Tetragonal RbMg2Zn2As3 from first principles

RbMg2Zn2As3 was built from CsMg2Zn2As3 (P-4m2) by replacing Cs by Rb.

Method
VASP relaxed the cell in PBEsol, with PBE PAW potentials (Mg, Zn, As, Rb_sv), a 450 eV cutoff, Gaussian smearing of 0.02 eV. That geometry also served for G0W0@r2SCAN (VASP). A copy was also relaxed with the machine-learned potential SevenNet-0+D3(BJ).

Computing times, on virtual CPUs of a shared Intel Xeon server
Method | k-points | One run
PBEsol (VASP) | 6×6×3 | not given
r2SCAN (GPAW) | 6×6×3 | 5.9 min on 4 CPUs
TASK (GPAW) | 6×6×3 | 3 min on 2 CPUs
HSE06 (VASP) | 4×4×2 | not given
G0W0@r2SCAN (VASP) | 4×4×2 | not given
evGW@r2SCAN (VASP) | 2×2×1 | not given
SevenNet-0+D3(BJ) | n/a | under 1 s on 1 CPU
One run is the wall time to compute the 8-atom cell from scratch, at fixed geometry with those k-points, plus any analysis of its bands, orbitals and charges, which differs between methods. Semilocal runs correct the energies, forces and stresses of HSE06 (VASP) for a coarse k-mesh, and a single run's time leaves them out.

The G0W0@r2SCAN gap is rough, as its basis and k-mesh aren't fully converged.

Structure
The crystal is tetragonal (P-4m2). Its primitive cell in POSCAR format:
RbMg2Zn2As3
1.0
4.2606 0 0
0 4.2606 0
0 0 10.343
Mg Zn As Rb
2 2 3 1
Direct
0 0.5 0.344
0.5 0 0.656
0 0.5 0.6655
0.5 0 0.3345
0 0 0.5
0.5 0.5 0.2035
0.5 0.5 0.7965
0 0 0

Stability
At 0 K, PBEsol finds no imaginary vibration at the zone centre.

Properties
Property | PBEsol | G0W0@r2SCAN | SevenNet-0+D3(BJ)
Band gap (eV) | 0.83 | 1.57 | n/a
Formation energy (eV/atom) | −0.458 | n/a | −0.468
Volume per atom (Å³) | 23.47 | n/a | 22.48
Bulk modulus (GPa) | 32 | n/a | 24
Harmonic-mean electron mass (m_e) | 0.363 | n/a | n/a

In PBEsol the gap is indirect; the valence edge is mainly As p; the conduction edge is mainly Zn p and As s. evGW@r2SCAN tends to overestimate gaps. The self-consistent evGW@r2SCAN in the program VASP gives a band gap of 1.24 eV. r2SCAN in the program GPAW disagrees on the formation energy, giving −0.619 eV/atom. The hybrid HSE06 in the program VASP disagrees on the formation energy, giving −0.598 eV/atom.